Relaxed structures: Cu2CdSnTe4

In Cu2CdSnTe4, one Cd atom in 4 was replaced by Al, Ga or In. All runs used one cell of 32 atoms, in which the atoms and the lattice relaxed.

Al substituting for Cd in Cu2CdSnTe4 (I-42m), 1 in 4, relaxed in r2SCAN:
{"group": "I-4m2", "cell": {"a": 8.844, "c": 24.66}, "sites": [["Al", "2a", 0, 0, 0], ["Cd", "2b", 0, 0, 0.5], ["Cd", "2c", 0, 0.5, 0.25], ["Cd", "2d", 0, 0.5, 0.75], ["Cu", "16j", 0.245, 0.2474, 0.8755], ["Sn", "4e", 0, 0, 0.254], ["Sn", "4f", 0, 0.5, 0.501], ["Te", "8i", 0, 0.2338, 0.0674], ["Te", "8i", 0, 0.2456, 0.8188], ["Te", "8i", 0, 0.2515, 0.572], ["Te", "8i", 0, 0.2546, 0.3237]]}

Al substituting for Cd in Cu2CdSnTe4 (I-42m), 1 in 4, relaxed in PBEsol:
{"group": "I-4m2", "cell": {"a": 8.77, "c": 24.41}, "sites": [["Al", "2a", 0, 0, 0], ["Cd", "2b", 0, 0, 0.5], ["Cd", "2c", 0, 0.5, 0.25], ["Cd", "2d", 0, 0.5, 0.75], ["Cu", "16j", 0.2455, 0.2475, 0.8755], ["Sn", "4e", 0, 0, 0.2537], ["Sn", "4f", 0, 0.5, 0.501], ["Te", "8i", 0, 0.2343, 0.0685], ["Te", "8i", 0, 0.2473, 0.8196], ["Te", "8i", 0, 0.2497, 0.5726], ["Te", "8i", 0, 0.2558, 0.3242]]}

Ga substituting for Cd in Cu2CdSnTe4 (I-42m), 1 in 4, relaxed in r2SCAN:
{"group": "I-4m2", "cell": {"a": 8.853, "c": 24.605}, "sites": [["Cd", "2b", 0, 0, 0.5], ["Cd", "2c", 0, 0.5, 0.25], ["Cd", "2d", 0, 0.5, 0.75], ["Cu", "16j", 0.2453, 0.2467, 0.8758], ["Ga", "2a", 0, 0, 0], ["Sn", "4e", 0, 0, 0.2538], ["Sn", "4f", 0, 0.5, 0.5009], ["Te", "8i", 0, 0.2363, 0.0675], ["Te", "8i", 0, 0.2456, 0.819], ["Te", "8i", 0, 0.2516, 0.5719], ["Te", "8i", 0, 0.2543, 0.3237]]}

Ga substituting for Cd in Cu2CdSnTe4 (I-42m), 1 in 4, relaxed in PBEsol:
{"group": "I-4m2", "cell": {"a": 8.775, "c": 24.372}, "sites": [["Cd", "2b", 0, 0, 0.5], ["Cd", "2c", 0, 0.5, 0.25], ["Cd", "2d", 0, 0.5, 0.75], ["Cu", "16j", 0.2458, 0.2468, 0.8757], ["Ga", "2a", 0, 0, 0], ["Sn", "4e", 0, 0, 0.2536], ["Sn", "4f", 0, 0.5, 0.5012], ["Te", "8i", 0, 0.2371, 0.0685], ["Te", "8i", 0, 0.2474, 0.8199], ["Te", "8i", 0, 0.2494, 0.5726], ["Te", "8i", 0, 0.2558, 0.3243]]}

In substituting for Cd in Cu2CdSnTe4 (I-42m), 1 in 4, relaxed in r2SCAN:
{"group": "I-4m2", "cell": {"a": 8.876, "c": 24.806}, "sites": [["Cd", "2b", 0, 0, 0.5], ["Cd", "2c", 0, 0.5, 0.25], ["Cd", "2d", 0, 0.5, 0.75], ["Cu", "16j", 0.2484, 0.2503, 0.8744], ["In", "2a", 0, 0, 0], ["Sn", "4e", 0, 0, 0.2512], ["Sn", "4f", 0, 0.5, 0.5021], ["Te", "8i", 0, 0.2478, 0.82], ["Te", "8i", 0, 0.2488, 0.572], ["Te", "8i", 0, 0.2499, 0.0715], ["Te", "8i", 0, 0.251, 0.3215]]}

In substituting for Cd in Cu2CdSnTe4 (I-42m), 1 in 4, relaxed in PBEsol:
{"group": "I-4m2", "cell": {"a": 8.796, "c": 24.568}, "sites": [["Cd", "2b", 0, 0, 0.5], ["Cd", "2c", 0, 0.5, 0.25], ["Cd", "2d", 0, 0.5, 0.75], ["Cu", "16j", 0.2486, 0.2504, 0.8744], ["In", "2a", 0, 0, 0], ["Sn", "4e", 0, 0, 0.2511], ["Sn", "4f", 0, 0.5, 0.5022], ["Te", "8i", 0, 0.247, 0.5726], ["Te", "8i", 0, 0.2496, 0.8208], ["Te", "8i", 0, 0.2505, 0.0724], ["Te", "8i", 0, 0.2526, 0.3222]]}
